Relaxed structures from a DFT study of Mo on Sc's site in Sc2O3 (Ia-3)

They can include metastable forms and reference structures, such as a clean host or a free molecule. Learned potentials proposed many of the starting structures, and made any amorphous part.

A periodic cell (MoO48Sc31, charge +3), relaxed in r2SCAN:
80
Lattice="0 0 -9.8336 0 9.8336 0 9.8336 0 0" pbc="T T T"
Sc 2.492 2.837 -9.786
O 8.541 8.626 -9.077
O 3.546 1.298 -8.903
O 6.322 3.626 -8.903
O 1.379 6.26 -8.89
O 9.077 1.293 -8.628
O 5.852 6.321 -8.56
O 6.259 0.947 -8.455
O 0.932 3.546 -8.538
O 3.919 8.445 -8.547
O 1.205 9.074 -8.546
O 3.626 3.983 -8.439
O 8.543 5.914 -8.446
Sc 4.932 2.475 -7.716
Sc 0 7.327 -7.705
Sc 2.118 4.935 -7.362
Sc 7.027 4.934 -7.368
Sc 7.702 0 -7.329
Sc 2.835 0.051 -7.342
Sc 0.05 2.497 -6.997
Sc 4.896 7.363 -7.031
O 1.296 0.933 -6.289
O 8.556 3.981 -6.322
O 3.619 5.865 -6.302
O 8.885 8.452 -6.262
O 6.205 8.898 -6.327
O 3.982 1.397 -6.207
O 5.864 3.534 -6.215
O 0.932 6.324 -6.208
O 8.444 1.289 -5.916
O 1.397 3.629 -5.852
O 6.299 6.212 -5.869
O 3.512 8.559 -5.857
Sc -0.001 0 -4.919
Sc 4.917 0 -4.92
Sc 2.472 2.119 -4.901
Sc 7.362 2.804 -4.938
Sc -0.001 4.917 -4.919
Sc 4.916 4.917 -4.92
Sc 2.467 7.029 -4.903
Sc 7.357 7.712 -4.937
O 6.32 1.275 -3.982
O 3.534 3.619 -3.971
O 8.433 6.204 -3.987
O 1.389 8.544 -3.921
O 0.945 1.381 -3.574
O 8.899 3.51 -3.631
O 3.966 6.299 -3.623
O 5.849 8.435 -3.632
O 3.628 0.935 -3.515
O 6.212 3.967 -3.537
O 1.276 5.854 -3.516
O 8.535 8.899 -3.548
Sc 4.936 2.468 -2.807
Sc 9.781 7.337 -2.842
Sc 2.13 0.002 -2.511
Sc 2.803 4.896 -2.472
Sc 7.712 4.9 -2.477
Sc 6.993 9.783 -2.497
Sc 9.831 2.508 -2.132
Sc 4.901 7.358 -2.123
O 1.287 3.919 -1.392
O 6.203 5.848 -1.401
O 3.572 8.886 -1.385
O 8.625 0.752 -1.293
O 5.913 1.39 -1.29
O 3.979 3.513 -1.277
O 8.899 6.288 -1.3
O 0.757 8.543 -1.208
O 8.45 3.573 -0.951
O 3.509 6.205 -0.939
O 6.286 8.536 -0.937
O 1.289 1.204 -0.758
Sc 7.337 6.995 -0.053
Sc 4.916 -0.001 -0.004
Mo 9.83 0.005 0.001
Sc 7.327 2.13 -0.002
Sc 4.916 4.917 -0.001
Sc 9.831 4.915 -0.002
Sc 2.507 7.701 -0.002

A periodic cell (MoO48Sc31, charge +1, atomic moments summing to 1.9 μB), relaxed in r2SCAN:
80
Lattice="0 0 -9.8336 0 9.8336 0 9.8336 0 0" pbc="T T T"
Sc 7.348 2.127 -9.823
Sc 2.463 2.815 -9.814
O 8.471 8.597 -8.961
O 3.528 1.292 -8.9
O 6.309 3.636 -8.89
O 1.393 6.219 -8.896
O 8.912 1.372 -8.57
O 5.856 6.32 -8.553
O 0.933 3.531 -8.544
O 3.951 8.443 -8.548
O 1.269 8.954 -8.51
O 6.21 0.943 -8.443
O 3.624 3.978 -8.442
O 8.546 5.892 -8.443
Sc 4.92 2.467 -7.719
Sc 0.009 7.369 -7.735
Sc 2.815 0.023 -7.366
Sc 7.718 0.008 -7.358
Sc 2.109 4.922 -7.372
Sc 7.028 4.93 -7.373
Sc 0.008 2.466 -7.025
Sc 4.906 7.373 -7.028
O 1.287 0.937 -6.306
O 8.547 3.982 -6.315
O 3.624 5.858 -6.309
O 6.203 8.895 -6.318
O 3.974 1.395 -6.206
O 5.859 3.53 -6.209
O 0.933 6.319 -6.213
O 8.894 8.446 -6.232
O 8.441 1.289 -5.872
O 1.39 3.624 -5.859
O 6.305 6.21 -5.861
O 3.516 8.55 -5.86
Sc 0 -0.001 -4.918
Sc 4.916 0 -4.919
Sc 2.457 2.111 -4.909
Sc 7.372 2.808 -4.925
Sc 4.917 4.917 -4.92
Sc 9.833 4.916 -4.919
Sc 2.459 7.025 -4.915
Sc 7.373 7.722 -4.928
O 6.316 1.283 -3.979
O 3.528 3.624 -3.978
O 8.441 6.208 -3.98
O 1.392 8.543 -3.966
O 0.937 1.388 -3.606
O 8.897 3.514 -3.625
O 3.971 6.302 -3.629
O 5.857 8.438 -3.633
O 3.629 0.938 -3.521
O 6.207 3.974 -3.529
O 1.285 5.852 -3.523
O 8.543 8.897 -3.532
Sc 4.925 2.459 -2.808
Sc 9.821 7.367 -2.816
Sc 2.802 4.901 -2.465
Sc 7.722 4.912 -2.466
Sc 2.113 9.827 -2.481
Sc 7.015 9.81 -2.472
Sc 9.822 2.465 -2.104
Sc 4.913 7.367 -2.12
O 1.284 3.942 -1.394
O 6.206 5.854 -1.397
O 3.62 8.889 -1.397
O 8.562 0.879 -1.329
O 5.881 1.39 -1.289
O 3.975 3.514 -1.284
O 8.899 6.302 -1.294
O 0.921 8.461 -1.27
O 1.359 1.235 -0.877
O 8.438 3.615 -0.943
O 3.522 6.196 -0.949
O 6.303 8.541 -0.938
Sc 4.915 0 -0.003
Mo 9.832 0 -0.003
Sc 4.917 4.917 -0.002
Sc 9.831 4.916 -0.001
Sc 7.368 7.016 -0.026
Sc 2.484 7.706 -0.016

A periodic cell (MoO48Sc31, charge -1, atomic moments summing to 2 μB), relaxed in r2SCAN:
80
Lattice="0 0 -9.8336 0 9.8336 0 9.8336 0 0" pbc="T T T"
Sc 2.39 2.761 -9.782
Sc 7.384 7.046 -9.829
Mo 0.102 0.102 -9.734
O 3.581 1.294 -8.935
O 6.298 3.634 -8.896
O 1.392 6.191 -8.907
O 8.45 8.562 -8.86
O 3.978 8.45 -8.555
O 8.78 1.453 -8.531
O 0.9 3.58 -8.542
O 5.849 6.317 -8.546
O 6.189 0.927 -8.445
O 3.616 3.97 -8.433
O 8.529 5.856 -8.449
O 1.304 8.78 -8.382
Sc 4.918 2.454 -7.734
Sc 9.82 7.358 -7.717
Sc 7.715 0.001 -7.379
Sc 2.76 0.055 -7.444
Sc 2.099 4.919 -7.381
Sc 7.024 4.914 -7.375
Sc 0.052 2.393 -7.074
Sc 4.898 7.387 -7.028
O 1.291 0.901 -6.254
O 8.547 3.977 -6.318
O 3.625 5.856 -6.312
O 6.197 8.89 -6.312
O 3.97 1.403 -6.218
O 5.854 3.524 -6.209
O 0.937 6.299 -6.2
O 8.88 8.427 -6.191
O 8.449 1.28 -5.857
O 1.403 3.617 -5.865
O 6.305 6.206 -5.855
O 3.516 8.549 -5.86
Sc 4.907 0.001 -4.935
Sc 2.453 2.101 -4.917
Sc 7.386 2.806 -4.936
Sc -0.001 4.902 -4.927
Sc 4.914 4.915 -4.922
Sc 2.459 7.025 -4.923
Sc 7.371 7.721 -4.913
Sc 9.827 9.823 -4.91
O 6.317 1.289 -3.986
O 3.524 3.626 -3.98
O 8.444 6.206 -3.979
O 1.386 8.529 -3.979
O 0.927 1.392 -3.646
O 8.889 3.524 -3.638
O 3.98 6.304 -3.629
O 5.856 8.446 -3.631
O 3.635 0.939 -3.537
O 6.205 3.98 -3.531
O 1.289 5.85 -3.519
O 8.544 8.887 -3.511
Sc 4.914 2.459 -2.811
Sc 0.005 7.383 -2.789
Sc 7.047 0.007 -2.452
Sc 7.721 4.923 -2.464
Sc 2.117 9.822 -2.479
Sc 2.804 4.899 -2.449
Sc 0 2.458 -2.121
Sc 4.923 7.372 -2.115
O 8.56 0.977 -1.385
O 1.279 3.979 -1.385
O 6.204 5.857 -1.39
O 3.643 8.881 -1.41
O 5.855 1.386 -1.305
O 3.976 3.518 -1.287
O 8.887 6.324 -1.289
O 0.975 8.451 -1.275
O 1.452 1.305 -1.057
O 8.425 3.644 -0.956
O 3.523 6.198 -0.946
O 6.324 8.545 -0.949
Sc 7.357 2.119 -0.014
Sc 4.902 4.908 -0.001
Sc 9.822 4.924 -0.006
Sc 2.457 7.716 -0.002
Sc 4.923 9.828 -0.013

A periodic cell (MoO48Sc31, atomic moments summing to 2.8 μB), relaxed in r2SCAN:
80
Lattice="0 0 -9.8336 0 9.8336 0 9.8336 0 0" pbc="T T T"
O 3.522 1.288 -8.898
O 6.306 3.629 -8.896
O 1.393 6.202 -8.897
O 8.43 8.543 -8.877
O 8.872 1.401 -8.545
O 0.937 3.523 -8.548
O 5.853 6.311 -8.547
O 3.977 8.442 -8.546
O 6.2 0.938 -8.443
O 3.626 3.976 -8.444
O 8.542 5.855 -8.444
O 1.29 8.872 -8.435
Sc 4.916 2.458 -7.727
Sc 9.831 7.367 -7.726
Sc 2.805 0.002 -7.378
Sc 7.721 0 -7.371
Sc 2.106 4.917 -7.378
Sc 7.023 4.918 -7.378
Sc 0 2.458 -7.03
Sc 4.913 7.375 -7.026
O 1.286 0.938 -6.313
O 8.543 3.98 -6.313
O 3.626 5.855 -6.311
O 6.202 8.893 -6.31
O 3.974 1.392 -6.208
O 5.854 3.525 -6.208
O 0.938 6.308 -6.206
O 8.894 8.44 -6.204
O 8.441 1.289 -5.858
O 1.392 3.627 -5.86
O 6.308 6.206 -5.857
O 3.522 8.545 -5.857
Sc -0.001 0 -4.918
Sc 4.916 0 -4.92
Sc 2.456 2.108 -4.918
Sc 7.375 2.808 -4.922
Sc 4.916 4.917 -4.92
Sc 9.833 4.916 -4.918
Sc 2.457 7.024 -4.918
Sc 7.375 7.726 -4.92
O 6.31 1.288 -3.981
O 3.525 3.628 -3.981
O 8.439 6.206 -3.979
O 1.391 8.543 -3.98
O 0.937 1.394 -3.634
O 8.893 3.525 -3.633
O 3.977 6.307 -3.629
O 5.856 8.441 -3.63
O 3.629 0.94 -3.528
O 6.206 3.978 -3.527
O 1.288 5.854 -3.526
O 8.544 8.896 -3.525
Sc 4.919 2.457 -2.812
Sc 9.83 7.375 -2.81
Sc 2.108 0 -2.469
Sc 2.806 4.913 -2.46
Sc 7.726 4.917 -2.46
Sc 7.026 9.832 -2.46
Sc 0 2.466 -2.113
Sc 4.916 7.376 -2.11
O 8.542 0.961 -1.404
O 1.288 3.978 -1.393
O 6.205 5.856 -1.396
O 3.63 8.895 -1.397
O 5.853 1.391 -1.291
O 3.979 3.523 -1.291
O 8.895 6.311 -1.29
O 0.959 8.432 -1.294
O 1.4 1.29 -0.962
O 8.438 3.631 -0.941
O 3.525 6.203 -0.943
O 6.31 8.545 -0.94
Mo 9.832 -0.001 -0.003
Sc 7.367 2.11 -0.003
Sc 2.456 2.806 -0.001
Sc 4.916 4.917 -0.002
Sc 9.831 4.917 -0.002
Sc 7.375 7.026 -0.004
Sc 2.465 7.722 -0.002
Sc 4.915 9.832 -0.003

A periodic cell (MoO48Sc31, charge +2, atomic moments summing to 0.9 μB), relaxed in r2SCAN:
80
Lattice="0 0 -9.8336 0 9.8336 0 9.8336 0 0" pbc="T T T"
Sc 2.481 2.828 -9.798
O 8.511 8.604 -9.007
O 3.538 1.294 -8.904
O 6.319 3.626 -8.9
O 1.386 6.238 -8.894
O 9.003 1.321 -8.608
O 5.852 6.319 -8.556
O 0.931 3.54 -8.54
O 3.936 8.441 -8.547
O 1.227 9.003 -8.515
O 6.238 0.94 -8.448
O 3.626 3.983 -8.438
O 8.542 5.898 -8.445
Sc 4.926 2.469 -7.723
Sc 0.002 7.341 -7.718
Sc 2.827 0.036 -7.356
Sc 2.113 4.928 -7.365
Sc 7.022 4.931 -7.37
Sc 7.714 9.83 -7.343
Sc 0.036 2.48 -7.008
Sc 4.903 7.368 -7.027
O 1.294 0.931 -6.298
O 8.553 3.98 -6.323
O 3.622 5.861 -6.305
O 6.207 8.898 -6.322
O 3.981 1.396 -6.21
O 5.858 3.531 -6.214
O 0.933 6.32 -6.209
O 8.891 8.444 -6.241
O 8.44 1.29 -5.901
O 1.396 3.627 -5.854
O 6.302 6.211 -5.862
O 3.512 8.553 -5.856
Sc 4.915 -0.001 -4.919
Sc 9.832 -0.001 -4.92
Sc 2.469 2.113 -4.91
Sc 7.366 2.81 -4.933
Sc 4.915 4.917 -4.918
Sc 9.832 4.917 -4.92
Sc 2.465 7.024 -4.905
Sc 7.363 7.72 -4.93
O 6.318 1.28 -3.982
O 3.528 3.622 -3.977
O 8.435 6.206 -3.984
O 1.39 8.543 -3.939
O 0.94 1.387 -3.597
O 8.898 3.513 -3.629
O 3.973 6.302 -3.625
O 5.851 8.437 -3.629
O 3.625 0.935 -3.516
O 6.21 3.971 -3.533
O 1.278 5.852 -3.516
O 8.537 8.901 -3.541
Sc 4.927 2.466 -2.812
Sc 9.796 7.352 -2.83
Sc 2.118 0.002 -2.495
Sc 2.81 4.903 -2.468
Sc 7.717 4.904 -2.473
Sc 7.005 9.797 -2.483
Sc 9.83 2.492 -2.12
Sc 4.904 7.364 -2.117
O 1.289 3.935 -1.394
O 6.205 5.85 -1.4
O 3.594 8.893 -1.39
O 8.604 0.83 -1.324
O 5.896 1.392 -1.293
O 3.979 3.513 -1.282
O 8.899 6.293 -1.298
O 0.829 8.512 -1.231
O 8.444 3.594 -0.944
O 3.512 6.207 -0.938
O 6.294 8.538 -0.935
O 1.321 1.228 -0.831
Mo 0 0.001 -0.002
Sc 4.915 0 -0.003
Sc 7.339 2.118 0
Sc 4.915 4.917 -0.003
Sc 9.832 4.916 -0.002
Sc 7.351 7.005 -0.04
Sc 2.492 7.715 -0.006

A periodic cell (MoO48Sc31, charge +3), relaxed in r2SCAN:
80
Lattice="0 0 -9.8336 0 9.8336 0 9.8336 0 0" pbc="T T T"
O 6.31 3.642 -8.891
O 1.381 6.265 -8.873
O 8.498 8.549 -8.893
O 3.386 1.171 -8.739
O 8.887 1.398 -8.554
O 0.923 3.559 -8.556
O 5.831 6.337 -8.553
O 3.925 8.527 -8.475
O 6.178 0.949 -8.445
O 3.621 3.928 -8.442
O 8.531 5.864 -8.43
O 1.404 9.021 -8.344
Sc 4.964 2.509 -7.72
Sc 9.792 7.328 -7.699
Sc 2.109 4.918 -7.377
Sc 7.025 4.918 -7.376
Mo 2.817 9.831 -7.38
Sc 7.729 9.832 -7.378
Sc 9.793 2.504 -7.056
Sc 4.963 7.326 -7.036
O 1.408 0.812 -6.413
O 3.922 1.304 -6.282
O 8.533 3.971 -6.326
O 3.621 5.908 -6.31
O 6.178 8.885 -6.309
O 5.83 3.496 -6.202
O 0.923 6.277 -6.197
O 8.886 8.435 -6.2
O 3.382 8.661 -6.019
O 8.497 1.285 -5.864
O 1.381 3.571 -5.881
O 6.308 6.193 -5.862
Sc 4.992 0.015 -4.872
Sc 2.464 2.127 -4.881
Sc 7.39 2.805 -4.916
Sc 4.915 4.922 -4.907
Sc 9.82 4.897 -4.911
Sc 2.4 6.981 -4.887
Sc 7.382 7.703 -4.916
Sc 9.8 9.794 -4.88
O 6.32 1.279 -3.993
O 3.517 3.62 -3.988
O 8.447 6.2 -3.976
O 1.416 8.539 -3.979
O 0.954 1.39 -3.666
O 3.647 0.932 -3.553
O 8.89 3.513 -3.634
O 3.967 6.318 -3.636
O 5.851 8.446 -3.632
O 6.199 3.97 -3.533
O 1.29 5.841 -3.53
O 8.556 8.891 -3.519
Sc 4.919 2.473 -2.804
Sc 0 7.359 -2.792
Sc 2.13 0.001 -2.46
Sc 7.041 0 -2.46
Sc 2.817 4.916 -2.46
Sc 7.713 4.915 -2.462
Sc 9.832 2.475 -2.128
Sc 4.919 7.361 -2.117
O 8.555 0.946 -1.401
O 1.29 3.991 -1.39
O 6.199 5.86 -1.389
O 3.648 8.904 -1.37
O 5.851 1.39 -1.289
O 3.966 3.514 -1.285
O 8.889 6.319 -1.288
O 0.954 8.445 -1.255
O 1.416 1.298 -0.941
O 8.447 3.634 -0.945
O 3.517 6.214 -0.934
O 6.321 8.555 -0.928
Sc 9.801 0.04 -0.042
Sc 7.381 2.131 -0.005
Sc 2.401 2.854 -0.033
Sc 4.914 4.913 -0.014
Sc 9.821 4.936 -0.01
Sc 7.388 7.029 -0.007
Sc 2.466 7.709 -0.041
Sc 4.991 9.818 -0.049

A periodic cell (MoO48Sc31, charge +1, atomic moments summing to 1.9 μB), relaxed in r2SCAN:
80
Lattice="0 0 -9.8336 0 9.8336 0 9.8336 0 0" pbc="T T T"
O 6.31 3.632 -8.894
O 1.391 6.224 -8.89
O 8.464 8.546 -8.899
O 3.451 1.229 -8.822
O 8.891 1.396 -8.549
O 0.932 3.534 -8.549
O 5.845 6.317 -8.548
O 3.978 8.454 -8.538
O 6.196 0.941 -8.443
O 3.626 3.958 -8.44
O 8.541 5.861 -8.438
O 1.332 8.933 -8.407
Sc 4.929 2.467 -7.718
Sc 9.825 7.361 -7.72
Sc 2.109 4.918 -7.376
Sc 7.022 4.919 -7.377
Mo 2.797 9.832 -7.379
Sc 7.73 9.832 -7.378
Sc 9.825 2.471 -7.034
Sc 4.93 7.368 -7.038
O 1.331 0.9 -6.351
O 8.541 3.975 -6.319
O 3.626 5.879 -6.313
O 6.196 8.892 -6.312
O 3.979 1.376 -6.219
O 5.845 3.518 -6.208
O 0.932 6.302 -6.204
O 8.891 8.436 -6.206
O 8.462 1.288 -5.858
O 1.391 3.61 -5.864
O 6.309 6.203 -5.859
O 3.45 8.605 -5.933
Sc 4.941 0.016 -4.916
Sc 2.465 2.11 -4.908
Sc 7.38 2.811 -4.919
Sc 4.916 4.922 -4.917
Sc 9.83 4.91 -4.918
Sc 2.435 7.012 -4.91
Sc 7.374 7.72 -4.918
Sc 9.818 9.819 -4.904
O 6.311 1.287 -3.987
O 3.522 3.626 -3.983
O 8.443 6.204 -3.98
O 1.398 8.542 -3.979
O 0.941 1.391 -3.644
O 8.895 3.52 -3.632
O 3.972 6.319 -3.636
O 5.85 8.445 -3.632
O 3.634 0.936 -3.533
O 6.204 3.977 -3.529
O 1.291 5.851 -3.53
O 8.547 8.897 -3.524
Sc 4.917 2.462 -2.809
Sc -0.001 7.37 -2.805
Sc 2.114 0.001 -2.461
Sc 7.023 0.001 -2.46
Sc 2.813 4.916 -2.46
Sc 7.722 4.916 -2.462
Sc 9.832 2.463 -2.115
Sc 4.917 7.372 -2.112
O 8.547 0.94 -1.396
O 1.291 3.981 -1.391
O 6.204 5.854 -1.393
O 3.635 8.9 -1.388
O 5.849 1.391 -1.289
O 3.972 3.514 -1.285
O 8.894 6.312 -1.29
O 0.941 8.445 -1.278
O 1.398 1.294 -0.942
O 8.443 3.629 -0.942
O 3.522 6.207 -0.939
O 6.311 8.547 -0.933
Sc 9.818 0.015 -0.019
Sc 7.373 2.115 -0.002
Sc 2.436 2.822 -0.008
Sc 4.916 4.912 -0.004
Sc 9.83 4.924 -0.004
Sc 7.379 7.023 -0.004
Sc 2.465 7.723 -0.017
Sc 4.941 9.819 -0.005

A periodic cell (MoO48Sc31, charge -1, atomic moments summing to 1.9 μB), relaxed in r2SCAN:
80
Lattice="0 0 -9.8336 0 9.8336 0 9.8336 0 0" pbc="T T T"
Sc 4.882 0.008 -9.791
Sc 7.357 2.112 -9.831
Sc 4.903 4.918 -9.825
Sc 9.819 4.933 -9.821
Sc 7.386 7.026 -9.808
O 3.57 1.351 -9.014
O 6.28 3.613 -8.89
O 1.397 6.227 -8.889
O 8.458 8.549 -8.891
O 8.875 1.405 -8.559
O 0.919 3.534 -8.552
O 5.851 6.306 -8.536
O 3.929 8.412 -8.468
O 1.286 8.973 -8.523
O 6.199 0.926 -8.427
O 3.609 3.984 -8.441
O 8.537 5.845 -8.428
Sc 4.861 2.406 -7.734
Sc 0.092 7.443 -7.68
Sc 2.084 4.9 -7.376
Sc 7.016 4.899 -7.376
Sc 7.727 9.83 -7.375
Mo 2.645 9.541 -7.136
Sc 9.806 2.468 -7.036
Sc 4.944 7.36 -6.996
O 1.258 1.001 -6.349
O 8.515 3.963 -6.299
O 3.603 5.856 -6.326
O 6.232 8.891 -6.304
O 3.924 1.291 -6.215
O 5.814 3.488 -6.198
O 0.853 6.203 -6.212
O 8.86 8.42 -6.2
O 8.44 1.275 -5.864
O 1.382 3.611 -5.847
O 6.31 6.184 -5.845
O 3.69 8.485 -5.677
Sc 2.371 7.074 -5.026
Sc 0.072 9.763 -4.982
Sc 4.973 0.023 -4.9
Sc 2.457 2.099 -4.917
Sc 7.363 2.792 -4.923
Sc 4.889 4.921 -4.914
Sc 9.819 4.887 -4.899
Sc 7.383 7.715 -4.901
O 3.514 3.621 -3.985
O 8.427 6.189 -3.959
O 6.336 1.294 -3.941
O 1.4 8.538 -3.913
O 0.95 1.384 -3.649
O 8.864 3.502 -3.622
O 3.979 6.301 -3.627
O 5.881 8.441 -3.61
O 3.646 0.949 -3.509
O 6.192 3.98 -3.523
O 1.274 5.86 -3.544
O 8.556 8.88 -3.525
Sc 4.918 2.463 -2.788
Sc 9.829 7.371 -2.797
Sc 2.113 0.007 -2.453
Sc 2.799 4.94 -2.483
Sc 7.708 4.912 -2.449
Sc 7.035 9.815 -2.439
Sc 9.832 2.463 -2.123
Sc 4.914 7.371 -2.114
O 8.536 0.955 -1.403
O 1.273 3.996 -1.41
O 6.199 5.851 -1.379
O 3.628 8.889 -1.376
O 5.851 1.382 -1.275
O 3.975 3.553 -1.303
O 8.884 6.311 -1.28
O 0.929 8.441 -1.28
O 1.371 1.303 -0.966
O 8.43 3.63 -0.932
O 3.517 6.213 -0.937
O 6.309 8.537 -0.919
Sc 9.81 0.019 -0.029
Sc 2.454 2.813 -0.012
Sc 2.458 7.732 -0.01

A periodic cell (MoO48Sc31, charge -3), relaxed in r2SCAN:
80
Lattice="0 0 -9.8336 0 9.8336 0 9.8336 0 0" pbc="T T T"
Sc 4.908 0.021 -9.818
Sc 4.902 4.937 -9.825
Sc 9.823 4.943 -9.83
Sc 7.385 7.023 -9.797
Sc 2.488 7.779 -9.768
O 3.595 1.371 -9.047
O 6.292 3.626 -8.908
O 1.393 6.226 -8.919
O 8.464 8.548 -8.906
O 8.868 1.426 -8.588
O 0.924 3.537 -8.573
O 4.06 8.436 -8.569
O 3.608 3.996 -8.455
O 5.852 6.3 -8.537
O 1.28 9.018 -8.523
O 6.22 0.943 -8.448
O 8.533 5.825 -8.449
Sc 4.867 2.401 -7.758
Sc 0.156 7.482 -7.661
Sc 2.075 4.907 -7.381
Sc 7.003 4.928 -7.374
Sc 7.736 9.832 -7.386
Mo 2.663 9.457 -7.086
Sc 9.815 2.462 -7.049
Sc 4.848 7.434 -6.995
O 1.26 1.047 -6.438
O 8.51 3.972 -6.302
O 3.596 5.796 -6.315
O 6.24 8.914 -6.32
O 3.984 1.319 -6.235
O 5.827 3.495 -6.214
O 0.811 6.172 -6.232
O 8.849 8.412 -6.222
O 8.441 1.273 -5.891
O 1.392 3.617 -5.86
O 6.304 6.197 -5.841
O 3.745 8.426 -5.503
Sc 2.351 7.082 -5.076
Sc 0.196 9.716 -5.079
Sc 2.47 2.048 -4.982
Sc 4.97 0.03 -4.928
Sc 7.373 2.787 -4.945
Sc 4.887 4.932 -4.926
Sc 9.827 4.876 -4.908
Sc 7.381 7.723 -4.92
O 3.515 3.612 -3.999
O 8.427 6.182 -3.966
O 6.356 1.298 -3.949
O 1.408 8.498 -3.874
O 0.966 1.361 -3.675
O 8.871 3.489 -3.633
O 1.272 5.839 -3.55
O 4.005 6.279 -3.61
O 5.911 8.442 -3.607
O 3.662 0.954 -3.509
O 6.205 3.977 -3.533
O 8.577 8.872 -3.543
Sc 4.919 2.465 -2.815
Sc 0.004 7.379 -2.803
Sc 2.813 4.944 -2.499
Sc 7.712 4.913 -2.463
Sc 2.122 9.823 -2.473
Sc 7.063 9.814 -2.471
Sc 0.02 2.446 -2.149
Sc 4.911 7.381 -2.124
O 8.556 0.96 -1.423
O 1.279 3.99 -1.429
O 6.205 5.853 -1.388
O 3.64 8.902 -1.394
O 5.88 1.402 -1.305
O 3.986 3.558 -1.316
O 8.881 6.312 -1.287
O 0.935 8.442 -1.282
O 1.391 1.306 -0.983
O 8.442 3.633 -0.958
O 3.518 6.225 -0.934
O 6.333 8.543 -0.938
Sc 9.832 0.011 -0.028
Sc 7.367 2.123 -0.019
Sc 2.465 2.819 -0.023

A periodic cell (MoO48Sc31, charge -2, atomic moments summing to 1 μB), relaxed in r2SCAN:
80
Lattice="0 0 -9.8336 0 9.8336 0 9.8336 0 0" pbc="T T T"
Sc 4.887 0.014 -9.792
Sc 4.901 4.923 -9.821
Sc 9.813 4.937 -9.822
Sc 7.383 7.026 -9.796
Sc 2.468 7.743 -9.818
O 3.583 1.365 -9.029
O 6.276 3.615 -8.89
O 1.393 6.224 -8.905
O 8.464 8.549 -8.894
O 8.869 1.409 -8.569
O 0.915 3.538 -8.558
O 5.844 6.303 -8.532
O 3.978 8.432 -8.503
O 1.286 9.001 -8.52
O 6.203 0.934 -8.429
O 3.604 3.988 -8.441
O 8.529 5.833 -8.433
Sc 4.853 2.4 -7.734
Sc 0.127 7.458 -7.667
Sc 2.073 4.902 -7.375
Sc 7.003 4.914 -7.37
Sc 7.724 9.827 -7.372
Mo 2.6 9.452 -7.074
Sc 9.795 2.471 -7.04
Sc 4.874 7.382 -6.993
O 1.251 1.049 -6.392
O 8.502 3.971 -6.291
O 3.591 5.82 -6.313
O 6.227 8.895 -6.314
O 3.918 1.272 -6.227
O 5.809 3.485 -6.198
O 0.818 6.18 -6.219
O 8.851 8.415 -6.21
O 8.432 1.275 -5.88
O 1.377 3.619 -5.844
O 6.297 6.189 -5.84
O 3.732 8.461 -5.562
Sc 2.348 7.095 -5.063
Sc 0.152 9.735 -5.039
Sc 4.976 0.032 -4.906
Sc 2.46 2.097 -4.938
Sc 7.363 2.785 -4.929
Sc 4.887 4.929 -4.911
Sc 9.815 4.884 -4.893
Sc 7.381 7.72 -4.907
O 3.512 3.619 -3.984
O 8.418 6.186 -3.954
O 6.347 1.299 -3.93
O 1.405 8.519 -3.869
O 0.965 1.375 -3.661
O 8.861 3.494 -3.622
O 3.992 6.289 -3.611
O 5.898 8.442 -3.601
O 3.65 0.958 -3.508
O 6.195 3.979 -3.521
O 1.269 5.853 -3.546
O 8.564 8.873 -3.529
Sc 4.92 2.466 -2.789
Sc 9.827 7.377 -2.794
Sc 2.118 0.002 -2.454
Sc 2.799 4.947 -2.49
Sc 7.706 4.911 -2.449
Sc 7.051 9.813 -2.449
Sc 0.005 2.455 -2.134
Sc 4.915 7.375 -2.116
O 8.544 0.959 -1.406
O 1.272 3.993 -1.415
O 6.199 5.851 -1.376
O 3.632 8.891 -1.377
O 5.861 1.389 -1.281
O 3.974 3.558 -1.305
O 8.878 6.311 -1.278
O 0.931 8.44 -1.265
O 1.376 1.306 -0.97
O 8.431 3.628 -0.938
O 3.516 6.219 -0.93
O 6.317 8.54 -0.919
Sc 9.812 0.018 -0.027
Sc 7.355 2.116 -0.002
Sc 2.456 2.816 -0.012
